Relaxed structures: ZrMoN2

One point defect at a time was put into ZrMoN2: Zr vacancy; Zr-on-Mo antisite. The perfect cell has 36 atoms. Its lattice was held, and the atoms relaxed.

A neutral Zr vacancy in ZrMoN2 (P-6m2), 36-atom cell, relaxed in PBEsol (VASP):
{"group": "R3m", "cell": {"a": 8.821, "c": 17.48}, "sites": [["Mo", "3a", 0, 0, 0.3342], ["Mo", "3a", 0, 0, 0.6696], ["Mo", "3a", 0, 0, 0.9958], ["Mo", "18c", 0.0011, 0.3334, 0.3333], ["N", "9b", 0.2186, 0.4371, 0.5936], ["N", "9b", 0.2189, 0.4378, 0.4063], ["N", "9b", 0.2211, 0.4423, 0.0773], ["N", "9b", 0.2215, 0.4431, 0.2568], ["N", "9b", 0.2216, 0.4432, 0.9242], ["N", "9b", 0.2221, 0.4442, 0.742], ["Zr", "3a", 0, 0, 0.1659], ["Zr", "3a", 0, 0, 0.5008], ["Zr", "18c", 0.008, 0.3391, 0.5]]}

A neutral Zr-on-Mo antisite in ZrMoN2 (P-6m2), 36-atom cell, relaxed in PBEsol (VASP):
{"group": "R3m", "cell": {"a": 8.821, "c": 17.48}, "sites": [["Mo", "3a", 0, 0, 0.3334], ["Mo", "3a", 0, 0, 0.6667], ["Mo", "18c", 0.0026, 0.3339, 0.3333], ["N", "9b", 0.2184, 0.4367, 0.7439], ["N", "9b", 0.2184, 0.4368, 0.5894], ["N", "9b", 0.2209, 0.1104, 0.5916], ["N", "9b", 0.2215, 0.1108, 0.7417], ["N", "9b", 0.2217, 0.1109, 0.408], ["N", "9b", 0.2222, 0.1111, 0.2587], ["Zr", "3a", 0, 0, 0.0001], ["Zr", "3a", 0, 0, 0.1676], ["Zr", "3a", 0, 0, 0.4996], ["Zr", "3a", 0, 0, 0.8329], ["Zr", "18c", 0.0006, 0.3337, 0.5]]}
